Ge5S3Te2 (R-3m)

This crystal was modelled from Pb5S3Te2 (Cm; itself made from PbS by substitution) by replacing Pb by Ge.

How was it computed?
The geometry is from PBEsol (VASP, 500 eV cutoff) under symmetry constraints. Values from the machine-learned potential SevenNet-l3i5 follow a separate relaxation.

Computing times, on virtual CPUs of a shared server
Method | k-points | One run
PBEsol (VASP) | 8×8×8 | 3.1 min on 4 CPUs
SevenNet-l3i5 | n/a | under 1 s on 1 CPU
One run is the wall time to compute the 10-atom cell from scratch, at fixed geometry with those k-points, plus any analysis of its bands, orbitals and charges, which differs between methods.

A machine-learned potential finds that this structure, once disturbed, distorts and gains at least 35 meV per atom. The formation energy's elemental references include the S8 molecule.

What does the calculation predict?
Property | PBEsol | SevenNet-l3i5
Formation energy (eV/atom) | −0.168 | −0.120
Volume per atom (Å³) | 21.55 | 22.85

It has no band gap in PBEsol. mBJ in the program VASP has no result, as it failed a test of convergence.

What is known of its stability?
At 0 K, SevenNet-l3i5 finds it unstable, with imaginary vibration at the zone centre (down to 135i cm⁻¹).

Where are the atoms?
{"space_group": "R-3m (No. 166, hexagonal axes)", "abc_angstrom": [3.946, 3.946, 47.956], "angles": [90, 90, 120], "sites": [["S", "6c", 0, 0, 0.1055], ["S", "3b", 0, 0, 0.5], ["Te", "6c", 0, 0, 0.2955], ["Ge", "6c", 0, 0, 0.4088], ["Ge", "3a", 0, 0, 0], ["Ge", "6c", 0, 0, 0.1972]]}